Relaxed structures: CoAl

Films of CoAl with (11-20) faces were cut to different thicknesses. Each has the bulk's composition, and bare surfaces. Indices refer to the conventional cell of the ordered crystal (R-3m). On the cubic axes of the simpler crystal in which Al and Co aren't told apart, (11-20) is of the type {110}. The in-plane lattice was held at the bulk's, and all atoms relaxed.

The (11-20) surface of CoAl (R-3m), 5.4 Å film, spin-polarized, relaxed in PBEsol (GPAW):
8
Lattice="4.1569 0.0018 0 -1.734 4.3121 0 0 0 17.0177" pbc="T T F"
Al 2.078 0.001 6.393
Co -0.867 2.156 6.815
Co 0 0 7.713
Al 1.211 2.157 7.863
Al 2.078 0.001 9.155
Co -0.867 2.156 9.304
Co 0 0 10.203
Al 1.211 2.157 10.625

The (11-20) surface of CoAl (R-3m), 6.7 Å film, spin-polarized, relaxed in PBEsol (GPAW):
10
Lattice="4.1569 0.0018 0 -1.734 4.3121 0 0 0 18.3569" pbc="T T F"
Al 2.078 0.001 6.416
Co -0.867 2.156 6.747
Co 0 0 7.774
Al 1.211 2.157 7.809
Al 2.078 0.001 9.178
Co -0.867 2.156 9.178
Al 1.211 2.157 10.548
Co 0 0 10.583
Co -0.867 2.156 11.609
Al 2.078 0.001 11.941

The (11-20) surface of CoAl (R-3m), 8.0 Å film, spin-polarized, relaxed in PBEsol (GPAW):
12
Lattice="4.1569 0.0018 0 -1.734 4.3121 0 0 0 19.6961" pbc="T T F"
Al 2.078 0.001 6.395
Co -0.867 2.156 6.797
Co 0 0 7.74
Al 1.211 2.157 7.839
Al 2.078 0.001 9.127
Co -0.867 2.156 9.245
Co 0 0 10.451
Al 1.211 2.157 10.569
Al 2.078 0.001 11.857
Co -0.867 2.156 11.956
Co 0 0 12.899
Al 1.211 2.157 13.301

The (11-20) surface of CoAl (R-3m), 9.4 Å film, spin-polarized, relaxed in PBEsol (GPAW):
14
Lattice="4.1569 0.0018 0 -1.734 4.3121 0 0 0 21.0353" pbc="T T F"
Al 2.078 0.001 6.401
Co -0.867 2.156 6.76
Co 0 0 7.759
Al 1.211 2.157 7.807
Al 2.078 0.001 9.151
Co -0.867 2.156 9.197
Co 0 0 10.518
Al 1.211 2.157 10.518
Co -0.867 2.156 11.839
Al 2.078 0.001 11.884
Al 1.211 2.157 13.228
Co 0 0 13.276
Co -0.867 2.156 14.276
Al 2.078 0.001 14.634
